Computed properties of Ba2Sn2O5S (Pmmm)

Ba2Sn2O5S was derived from Ba2Ti2O5S (Pmm2; itself made from BaTiO3 by substitution) by replacing Ti by Sn.

Method
Structure relaxed by PBE in the program VASP. Relaxed separately: the machine-learned potential MACE-MPA-0.

Computing times, on virtual CPUs of a shared server
Method | k-points | One run
PBE (VASP) | 7×4×8 | 3.6 min on 2 CPUs
MACE-MPA-0 | n/a | under 1 s on 1 CPU
One run is the wall time to compute the 10-atom cell from scratch, at fixed geometry with those k-points, plus any analysis of its bands, orbitals and charges, which differs between methods.

A machine-learned potential finds that this structure, once disturbed, distorts and gains at least 28 meV per atom. The formation energy's elemental references include the S8 molecule.

Structure
The crystal is orthorhombic, Pmmm (No. 47), with a = 4.181 Å, b = 4.744 Å, c = 8.437 Å. Its sites are O 2q (0, 0, 0.244), 1e (0, 1/2, 0), 1b (1/2, 0, 0), 1d (1/2, 0, 1/2); S 1g (0, 1/2, 1/2); Sn 1a (0, 0, 0), 1c (0, 0, 1/2); Ba 2t (1/2, 1/2, 0.226).

Properties
Property | Method and value
Formation energy (eV/atom) | PBE gives −1.819, MACE-MPA-0 gives −1.950
Volume per atom (Å³) | PBE gives 16.74, MACE-MPA-0 gives 16.72

It has no band gap in PBE, and the states at the Fermi level are mainly O p and S p.

Stability
At 0 K, MACE-MPA-0 finds it unstable, with imaginary vibration at the zone centre (down to 162i cm⁻¹).